Computed properties of Nd2PdO4 (I4/mmm)

Nd2PdO4 was derived from Nd2NiO4 (I4/mmm) by replacing Ni by Cu, then replacing Cu by Pd.

The geometry is from PBE (our DFT code, 420 eV cutoff) under symmetry constraints. Single-point runs followed with AM05+U (VASP; U = 6 eV on Nd f). Values from the machine-learned potential SevenNet-0 follow a separate relaxation.

Computing times, on virtual CPUs of a shared Intel Xeon (Granite Rapids) server
Method | k-points | One run
PBE (our DFT code) | 10×10×10 | 94 s on 4 CPUs
r2SCAN (our DFT code) | 10×10×10 | 2.3 min on 2 CPUs
HSE06 (our DFT code) | 6×6×6 | 93 s on 8 CPUs
SevenNet-0 | n/a | under 1 s on 1 CPU
One run is the wall time to compute the 7-atom cell from scratch, at fixed geometry with those k-points, plus any analysis of its bands, orbitals and charges, which differs between methods.

A machine-learned potential finds that this structure, once disturbed, distorts and gains at least 271 meV per atom. Relaxed with PBE (VASP) in place of PBE (our DFT code), this cell has proportions that differ by 8%, so its geometry is uncertain. The density of states is a broadened average over interpolated bands, and can be 20% or more from the value at the Fermi level itself. The orbitals' densities at the program's own Fermi level add up to more than the PBE density of states. Two such values in three are over 10% too low, and some by half. PBE: Without U the 4f levels lie too near the Fermi level. AM05+U: An open 4f shell can settle in one of several states. Bulk Nd2PdO4 was computed with parallel spins. At its relaxed geometry under PBE, the lower of two antiparallel starts ends within 15 meV per magnetic atom, so the true order is left open.

{"space_group": "I4/mmm (No. 139)", "abc_angstrom": [3.976, 3.976, 12.741], "angles": [90, 90, 90], "sites": [["O", "4c", 0, 0.5, 0], ["O", "4e", 0, 0, 0.1922], ["Pd", "2a", 0, 0, 0], ["Nd", "4e", 0, 0, 0.3605]]}

At 0 K, SevenNet-0 finds it unstable, with imaginary vibration at the zone centre (down to 192i cm⁻¹).

Formation energy (eV/atom): PBE gives −2.197
Spin moment per atom (μB): PBE gives 0.88, AM05+U gives 0.85
Volume per atom (Å³): PBE gives 14.39, SevenNet-0 gives 14.58
Density of states at E_F (states/eV per atom): PBE gives 0.48, AM05+U gives 0.27

It has no band gap in PBE, and the states at the Fermi level are mainly Nd f. In VASP, PBE gives a density of states at E_F of 2.61 states/eV per atom.